Crystal record: Cr5VC4 (P-3m1)

This crystal was modelled from Ti5VC4 (P-3m1; itself made from Ti3C2 by substitution) by replacing Ti by Cr.

Structure relaxed by PBEsol in the program VASP. Also run on that structure: LAK (VASP). Relaxed separately: the machine-learned potential PET-OMat-S.

Computing times, on virtual CPUs of a shared server
Method | k-points | One run
PBEsol (VASP) | 12×12×2 | 2.8 min on 1 CPU
LAK (VASP) | 12×12×2 | 8.9 min on 1 CPU
PET-OMat-S | n/a | under 1 s on 1 CPU
One run is the wall time to compute the 10-atom cell from scratch, at fixed geometry with those k-points, plus any analysis of its bands, orbitals and charges, which differs between methods.

A machine-learned potential finds that this structure, once disturbed, distorts and gains at least 93 meV per atom. The density of states is a broadened average over interpolated bands, and can be 20% or more from the value at the Fermi level itself. The properties listed below are for a state with no moment on Cr. The formation energy's elemental references include diamond-cubic C.

The crystal is trigonal (P-3m1). Its primitive cell in extended XYZ format, in Å:
10
Lattice="2.8745 0 0 -1.4373 2.4894 0 0 0 13.2062" pbc="T T T"
C 1.437 0.83 11.999
C 0 1.66 5.351
C 1.437 0.83 7.855
C 0 1.66 1.208
Cr 0 1.66 11.044
Cr 1.437 0.83 4.384
Cr 1.437 0.83 2.162
Cr 0 1.66 8.822
Cr 0 0 0
V 0 0 6.603

Formation energy (eV/atom): PBEsol gives −0.071, PET-OMat-S gives −0.049
Volume per atom (Å³): PBEsol gives 9.45, PET-OMat-S gives 9.80
Density of states at E_F (states/eV per atom): PBEsol gives 0.89, LAK gives 0.79

It has no band gap in PBEsol, and the states at the Fermi level are mainly Cr d.

At 0 K, PET-OMat-S finds it unstable against strain.